Relaxed structures: MgCd

The amount of Li in MgCd was varied, by putting it in place of one Mg atom (site 2 of 3) in cells of 24 and 12 atoms. In each cell the atoms and the lattice relaxed.

MgCd (P3m1), relaxed in PBE (VASP):
{"group": "P3m1", "cell": {"a": 3.228, "c": 14.873}, "sites": [["Cd", "1a", 0, 0, 0.6667], ["Cd", "1c", "2/3", "1/3", 0.1649], ["Cd", "1c", "2/3", "1/3", 0.8365], ["Mg", "1a", 0, 0, 0.0006], ["Mg", "1a", 0, 0, 0.3295], ["Mg", "1c", "2/3", "1/3", 0.5017]]}

Li substituting for Mg (site 2 of 3) in MgCd (P3m1), 8.33% Li, relaxed in PBE (VASP):
{"group": "P3m1", "cell": {"a": 6.485, "c": 14.606}, "sites": [["Cd", "1a", 0, 0, 0.1654], ["Cd", "1a", 0, 0, 0.8356], ["Cd", "1c", "2/3", "1/3", 0.6671], ["Cd", "3d", 0.0003, 0.5002, 0.1658], ["Cd", "3d", 0.0023, 0.5012, 0.8342], ["Cd", "3d", 0.1635, 0.3269, 0.6643], ["Li", "1a", 0, 0, 0.5043], ["Mg", "1c", "2/3", "1/3", 0.3303], ["Mg", "1c", "2/3", "1/3", 0.9997], ["Mg", "3d", 0.0004, 0.5002, 0.5031], ["Mg", "3d", 0.1652, 0.3305, 0.3315], ["Mg", "3d", 0.1665, 0.3331, 0.0003]]}

Li substituting for Mg (site 2 of 3) in MgCd (P3m1), 16.7% Li, relaxed in PBE (VASP):
12
Lattice="3.2415 0 0 -1.6208 2.8073 0 0 0 29.079" pbc="T T T"
Mg 0 0 0.058
Cd 1.621 0.936 2.474
Mg 0 0 4.917
Li 1.621 0.936 7.333
Cd 0 0 9.548
Cd 1.621 0.936 12.082
Mg 0 0 14.494
Cd 1.621 0.936 16.91
Mg 0 0 19.317
Mg 1.621 0.936 21.838
Cd 0 0 24.246
Cd 1.621 0.936 26.716
